Al2AsSb (Aem2)

This crystal was modelled from Ga2AsSb (I-42d) by rearranging the As and Sb atoms into a pattern of space group C2, then replacing Ga by Al.

VASP relaxed the cell in r2SCAN, with PBE PAW potentials (Al, As, Sb), a 520 eV cutoff, Gaussian smearing of 0.02 eV. That geometry also served for the hybrid HSE06 (VASP). A copy was also relaxed with PBEsol (VASP).

Computing times, on virtual CPUs of a shared Intel Xeon server
Method | k-points | One run
r2SCAN (VASP) | 4×4×3 | not given
r2SCAN (GPAW) | 4×4×3 | 4.8 min on 8 CPUs
PBEsol (VASP) | 4×4×3 | not given
PBE0 (VASP) | 2×2×2 | not given
HSE06 (VASP) | 2×2×2 | not given
One run is the wall time to compute the 16-atom cell from scratch, at fixed geometry with those k-points, plus any analysis of its bands, orbitals and charges, which differs between methods.

Spin-orbit coupling is left out of the properties listed below, though the crystal holds Sb.

The crystal is orthorhombic (Aem2). Its primitive cell in fractional coordinates:
a, b, c = 7.245, 7.245, 8.401 Å; α, β, γ = 90°, 90°, 70.74°
Al 0.6119 0.6381 0.7648
Al 0.1119 0.1381 0.2352
Al 0.6155 0.1155 0.5169
Al 0.1338 0.6338 0.0099
Al 0.1381 0.1119 0.7648
Al 0.6381 0.6119 0.2352
Al 0.6338 0.1338 0.9901
Al 0.1155 0.6155 0.4831
As 0.5001 0.0001 0.7621
As 0.0001 0.5001 0.2379
As 0.4998 0.4998 0
As 0.9998 0.9998 0
Sb 0.0005 0.0005 0.5
Sb 0.0003 0.5003 0.7552
Sb 0.5003 0.0003 0.2448
Sb 0.5005 0.5005 0.5

At 0 K, the machine-learned potential MACE-MPA-0 finds no imaginary vibration at the zone centre.

Property | r2SCAN | HSE06 | PBEsol
Band gap (eV) | 1.34 | 1.65 | 0.94
Formation energy (eV/atom) | −0.421 | n/a | −0.254
Volume per atom (Å³) | 26.02 | n/a | 25.94
Harmonic-mean electron mass (m_e) | n/a | n/a | 0.294

In r2SCAN the gap is nearly direct; the valence edge is mainly Sb p. PBE0 typically makes a semiconductor's gap 0.5 eV too wide. The hybrid PBE0 in the program VASP disagrees on the band gap, giving 2.32 eV.